Relaxed structures: MgPbSSe

In MgPbSSe, one S atom in 7 was replaced by P or As. All runs used one cell of 28 atoms, in which the atoms and the lattice relaxed.

P substituting for S in MgPbSSe (R3m), 1 in 7, relaxed in PBE (VASP):
{"group": "R3", "cell": {"a": 10.67, "c": 20.223}, "sites": [["Mg", "3a", 0, 0, 0.0764], ["Mg", "9b", 0.0482, 0.2432, 0.743], ["Mg", "9b", 0.1412, 0.7138, 0.0762], ["P", "3a", 0, 0, 0.8096], ["Pb", "3a", 0, 0, 0.5709], ["Pb", "9b", 0.0509, 0.2402, 0.2378], ["Pb", "9b", 0.1498, 0.7131, 0.5647], ["S", "9b", 0.046, 0.2352, 0.4744], ["S", "9b", 0.1435, 0.7126, 0.8079], ["Se", "3a", 0, 0, 0.3321], ["Se", "9b", 0.0489, 0.2384, 0.999], ["Se", "9b", 0.1452, 0.7156, 0.3339]]}
